Relaxed structures: Sc3Se2S2

In Sc3Se2S2, every S atom was replaced by O, P or Te. Each began in the structure of Sc3Se2S2, and the atoms and the lattice relaxed within its symmetry.

Sc3Se2S2 (C2/m), relaxed in N12 (VASP):
{"group": "C2/m", "cell": {"a": 12.133, "b": 3.643, "c": 6.443, "beta": 99.43}, "sites": [["S", "4i", 0.1268, 0.5, 0.8849], ["Sc", "2a", 0, 0, 0], ["Sc", "4i", 0.2474, 0, 0.7519], ["Se", "4i", 0.1205, 0, 0.3776]]}

Sc3Se2S2 (C2/m), relaxed in r2SCAN+D3(BJ) (our DFT code):
{"group": "C2/m", "cell": {"a": 12.253, "b": 3.7, "c": 6.522, "beta": 99.33}, "sites": [["S", "4i", 0.1272, 0.5, 0.8869], ["Sc", "2a", 0, 0, 0], ["Sc", "4i", 0.2458, 0, 0.7496], ["Se", "4i", 0.1217, 0, 0.3758]]}

Sc3Se2O2 (C2/m), relaxed in PBEsol (our DFT code):
{"group": "C2/m", "cell": {"a": 10.607, "b": 3.307, "c": 6.505, "beta": 98.83}, "sites": [["O", "4i", 0.1354, 0.5, 0.9321], ["Sc", "2a", 0, 0, 0], ["Sc", "4i", 0.2304, 0, 0.782], ["Se", "4i", 0.1162, 0, 0.3748]]}

Sc3Se2O2 (C2/m), relaxed in N12 (VASP):
{"group": "C2/m", "cell": {"a": 10.588, "b": 3.294, "c": 6.494, "beta": 98.94}, "sites": [["O", "4i", 0.1355, 0.5, 0.9323], ["Sc", "2a", 0, 0, 0], ["Sc", "4i", 0.2315, 0, 0.7834], ["Se", "4i", 0.1167, 0, 0.3738]]}

Sc3Se2O2 (C2/m), relaxed in r2SCAN+D3(BJ) (our DFT code):
{"group": "C2/m", "cell": {"a": 10.685, "b": 3.327, "c": 6.508, "beta": 98.57}, "sites": [["O", "4i", 0.1361, 0.5, 0.9323], ["Sc", "2a", 0, 0, 0], ["Sc", "4i", 0.23, 0, 0.7806], ["Se", "4i", 0.117, 0, 0.3736]]}

Sc3Se2P2 (C2/m), relaxed in PBEsol (our DFT code):
{"group": "C2/m", "cell": {"a": 12.379, "b": 3.705, "c": 6.54, "beta": 99.42}, "sites": [["P", "4i", 0.1255, 0.5, 0.8834], ["Sc", "2a", 0, 0, 0], ["Sc", "4i", 0.2459, 0, 0.7502], ["Se", "4i", 0.124, 0, 0.3749]]}

Sc3Se2P2 (C2/m), relaxed in N12 (VASP):
{"group": "C2/m", "cell": {"a": 12.279, "b": 3.66, "c": 6.497, "beta": 99.14}, "sites": [["P", "4i", 0.1257, 0.5, 0.8845], ["Sc", "2a", 0, 0, 0], ["Sc", "4i", 0.2464, 0, 0.7535], ["Se", "4i", 0.1236, 0, 0.3755]]}

Sc3Se2P2 (C2/m), relaxed in r2SCAN+D3(BJ) (our DFT code):
{"group": "C2/m", "cell": {"a": 12.433, "b": 3.742, "c": 6.605, "beta": 99.49}, "sites": [["P", "4i", 0.1262, 0.5, 0.8862], ["Sc", "2a", 0, 0, 0], ["Sc", "4i", 0.2447, 0, 0.7491], ["Se", "4i", 0.1252, 0, 0.3728]]}

Sc3Se2Te2 (C2/m), relaxed in r2SCAN (our DFT code):
{"group": "C2/m", "cell": {"a": 13.665, "b": 4.038, "c": 6.849, "beta": 105.07}, "sites": [["Sc", "2a", 0, 0, 0], ["Sc", "4i", 0.2475, 0.5, 0.262], ["Se", "4i", 0.1372, 0, 0.3574], ["Te", "4i", 0.1156, 0.5, 0.8438]]}

Sc3Se2Te2 (C2/m), relaxed in PBEsol (our DFT code):
{"group": "C2/m", "cell": {"a": 13.448, "b": 3.968, "c": 6.72, "beta": 104.92}, "sites": [["Sc", "2a", 0, 0, 0], ["Sc", "4i", 0.2449, 0.5, 0.2585], ["Se", "4i", 0.1344, 0, 0.3619], ["Te", "4i", 0.114, 0.5, 0.836]]}

Sc3Se2Te2 (C2/m), relaxed in N12 (VASP):
{"group": "C2/m", "cell": {"a": 13.426, "b": 3.935, "c": 6.679, "beta": 105.2}, "sites": [["Sc", "2a", 0, 0, 0], ["Sc", "4i", 0.2429, 0.5, 0.2542], ["Se", "4i", 0.135, 0, 0.362], ["Te", "4i", 0.1128, 0.5, 0.8311]]}

Sc3Se2Te2 (C2/m), relaxed in r2SCAN+D3(BJ) (our DFT code):
{"group": "C2/m", "cell": {"a": 13.549, "b": 4.01, "c": 6.782, "beta": 104.93}, "sites": [["Sc", "2a", 0, 0, 0], ["Sc", "4i", 0.2464, 0.5, 0.2604], ["Se", "4i", 0.1359, 0, 0.3594], ["Te", "4i", 0.1148, 0.5, 0.8401]]}

Sc3Se2Te2 (C2/m), relaxed in HSE06 (our DFT code):
{"group": "C2/m", "cell": {"a": 13.614, "b": 4.017, "c": 6.821, "beta": 104.96}, "sites": [["Sc", "2a", 0, 0, 0], ["Sc", "4i", 0.2466, 0.5, 0.2611], ["Se", "4i", 0.1363, 0, 0.3588], ["Te", "4i", 0.1155, 0.5, 0.843]]}
